Crystal record: Y2Co4SiGeAs2 (Amm2)

Y2Co4SiGeAs2 was modelled from YCo2SiP (I4mm) by replacing P by As, then replacing 50% of the Si by Ge in an ordered pattern.

How was it computed?
r2SCAN: meta-GGA DFT (our DFT code), gave the structure
HSE06: hybrid DFT (our DFT code), relaxed for itself
PBEsol: plane-wave DFT (our DFT code), relaxed for itself

Computing times, on virtual CPUs of a shared AMD EPYC server
Method | k-points | One run
r2SCAN (our DFT code) | 7×6×7 | 4.2 min on 1 CPU
PBEsol (our DFT code) | 7×6×7 | 2.5 min on 1 CPU
r2SCAN+rVV10 (our DFT code) | 7×6×7 | 90 s on 2 CPUs
OFR2 (VASP) | 7×6×7 | not given
HSE06 (our DFT code) | 7×6×7 | 1.9 min on 16 CPUs
PBEsol+DMFT (w2dynamics) | 8×8×6 | not given
One run is the wall time to compute the 10-atom cell from scratch, at fixed geometry with those k-points, plus any analysis of its bands, orbitals and charges, which differs between methods. DMFT's k-points and times are for primitive cells, which can have fewer atoms, and one run covers its bands and all the iterations of its loop.

r2SCAN tends to overstate a metal's moments. HSE06 tends to make a metal's bands too wide and its moments too large, so a GGA is often nearer to measurement. The density of states is a broadened average over interpolated bands, and can be 20% or more from the value at the Fermi level itself. Bulk Y2Co4SiGeAs2 was computed with parallel spins. At its relaxed geometry under PBEsol, one antiparallel start ends within 15 meV per magnetic atom, so the true order is left open. That test may not hold for r2SCAN, which finds much larger moments.

Where are the atoms?
The crystal is orthorhombic, Amm2 (No. 38), with a = 5.637 Å, b = 5.646 Å, c = 9.670 Å. Its sites are Ge 2a (0, 0, 0.634); Si 2b (1/2, 0, 0.137); As 2b (1/2, 0, 0.875), 2a (0, 0, 0.368); Co 8f (0.256, 0.246, 0.250); Y 2a (0, 0, 0.004), 2b (1/2, 0, 0.502).

What does the calculation predict?
Property | r2SCAN | HSE06 | PBEsol
Formation energy (eV/atom) | −0.732 | −0.706 | −0.804
Spin moment per atom (μB) | 0.30 | 0.36 | 0.21
Volume per atom (Å³) | 15.39 | 15.39 | 14.98
Bulk modulus (GPa) | n/a | n/a | 140
Density of states within 0.4 eV of E_F (states/eV per atom) | 0.49 | 0.32 | 0.66
Shear modulus (GPa) | n/a | n/a | 73

It has no band gap in r2SCAN. It has none in HSE06 either. Dynamical mean-field theory (PBEsol+DMFT in w2dynamics; U = 7.3 eV and J = 0.88 eV on Co d; a static U of 2 eV on As p) describes the paramagnet at 600 K. Such results depend on U and J, and some true Mott insulators stay metals. The paramagnet is a Fermi liquid. It has a mass enhancement of 1.7 and no large unscreened d moment.

What is known of its stability?
At 0 K, r2SCAN finds no imaginary vibration at the zone centre.